Relaxed structures: TaMo

Films of TaMo with (010) faces were cut to different thicknesses. Each has the bulk's composition, and bare surfaces. Indices refer to the conventional cell of the ordered crystal (C2/m). On the cubic axes of the simpler crystal in which Mo and Ta aren't told apart, (010) is of the type {110}. The in-plane lattice was held at the bulk's, and all atoms relaxed.

The (010) surface of TaMo (C2/m), 4.5 Å film, relaxed in r2SCAN:
12
Lattice="8.0077 -0.0118 0 -0.0257 5.5236 0 0 0 15.2554" pbc="T T F"
Ta 6.761 1.829 6.548
Ta 1.221 3.683 6.548
Mo 4.004 -0.006 6.59
Mo 1.401 0.922 6.621
Ta 3.991 2.756 6.628
Mo 6.581 4.59 6.621
Ta 0 0 8.628
Mo 2.59 1.834 8.634
Mo 5.392 3.678 8.634
Ta 5.238 0.915 8.708
Mo -0.013 2.762 8.665
Ta 2.744 4.597 8.708

The (010) surface of TaMo (C2/m), 4.5 Å film, relaxed in PBEsol:
12
Lattice="7.9271 -0.0006 0 -0.0177 5.4949 0 0 0 15.2554" pbc="T T F"
Ta 6.682 1.826 6.549
Ta 1.228 3.668 6.549
Mo 3.964 0 6.601
Mo 1.377 0.916 6.632
Ta 3.955 2.747 6.607
Mo 6.532 4.578 6.632
Ta 0 0 8.648
Mo 2.578 1.831 8.623
Mo 5.332 3.663 8.623
Ta 5.2 0.92 8.707
Mo -0.009 2.747 8.654
Ta 2.709 4.574 8.707

The (010) surface of TaMo (C2/m), 6.8 Å film, relaxed in r2SCAN:
18
Lattice="8.0077 -0.0118 0 -0.0257 5.5236 0 0 0 17.5109" pbc="T T F"
Mo 4.004 -0.006 6.55
Ta 6.773 1.823 6.505
Ta 1.209 3.689 6.505
Mo 1.409 0.936 6.577
Ta 3.991 2.756 6.556
Mo 6.573 4.576 6.577
Ta 0 0 8.755
Ta 5.269 0.926 8.755
Mo 2.62 1.844 8.755
Mo -0.013 2.762 8.755
Mo 5.362 3.668 8.755
Ta 2.713 4.586 8.755
Mo 1.409 0.936 10.934
Mo 6.573 4.576 10.934
Mo 4.004 -0.006 10.961
Ta 6.773 1.823 11.006
Ta 3.991 2.756 10.955
Ta 1.209 3.689 11.006

The (010) surface of TaMo (C2/m), 6.8 Å film, relaxed in PBEsol:
18
Lattice="7.9271 -0.0006 0 -0.0177 5.4949 0 0 0 17.5109" pbc="T T F"
Ta 6.693 1.825 6.513
Ta 1.216 3.669 6.513
Mo 3.964 0 6.573
Mo 1.385 0.933 6.595
Ta 3.955 2.747 6.551
Mo 6.524 4.561 6.595
Ta 0 0 8.755
Ta 5.224 0.928 8.755
Mo 2.602 1.838 8.755
Mo -0.009 2.747 8.755
Mo 5.308 3.656 8.755
Ta 2.686 4.566 8.755
Mo 3.964 0 10.938
Mo 1.385 0.933 10.916
Mo 6.524 4.561 10.916
Ta 6.693 1.825 10.997
Ta 3.955 2.747 10.96
Ta 1.216 3.669 10.997

The (010) surface of TaMo (C2/m), 9.0 Å film, relaxed in r2SCAN:
24
Lattice="8.0077 -0.0118 0 -0.0257 5.5236 0 0 0 19.7663" pbc="T T F"
Mo 4.004 -0.006 6.548
Ta 6.765 1.824 6.519
Ta 1.217 3.687 6.519
Mo 1.402 0.918 6.579
Ta 3.991 2.756 6.58
Mo 6.58 4.593 6.579
Ta 0 0 8.734
Ta 5.266 0.923 8.739
Mo 2.617 1.845 8.742
Mo -0.013 2.762 8.741
Mo 5.365 3.667 8.742
Ta 2.717 4.589 8.739
Mo 4.004 -0.006 11.025
Mo 1.374 0.911 11.025
Ta 6.733 1.822 11.028
Ta 3.991 2.756 11.032
Ta 1.249 3.69 11.028
Mo 6.608 4.6 11.025
Ta 0 0 13.186
Ta 5.234 0.92 13.248
Mo 2.589 1.837 13.187
Mo -0.013 2.762 13.218
Mo 5.393 3.674 13.187
Ta 2.748 4.592 13.248

The (010) surface of TaMo (C2/m), 9.0 Å film, relaxed in PBEsol:
24
Lattice="7.9271 -0.0006 0 -0.0177 5.4949 0 0 0 19.7663" pbc="T T F"
Ta 6.68 1.823 6.533
Ta 1.229 3.671 6.533
Mo 3.964 0 6.583
Mo 1.375 0.923 6.608
Ta 3.955 2.747 6.579
Mo 6.534 4.571 6.608
Ta 0 0 8.744
Ta 5.221 0.924 8.747
Mo 2.597 1.84 8.748
Mo -0.009 2.747 8.748
Mo 5.312 3.655 8.748
Ta 2.688 4.57 8.747
Mo 3.964 0 11.018
Mo 1.358 0.907 11.019
Ta 6.661 1.823 11.019
Ta 3.955 2.747 11.022
Ta 1.249 3.672 11.019
Mo 6.552 4.587 11.019
Ta 0 0 13.187
Ta 5.202 0.924 13.233
Mo 2.58 1.824 13.158
Mo -0.009 2.747 13.183
Mo 5.33 3.67 13.158
Ta 2.708 4.571 13.233
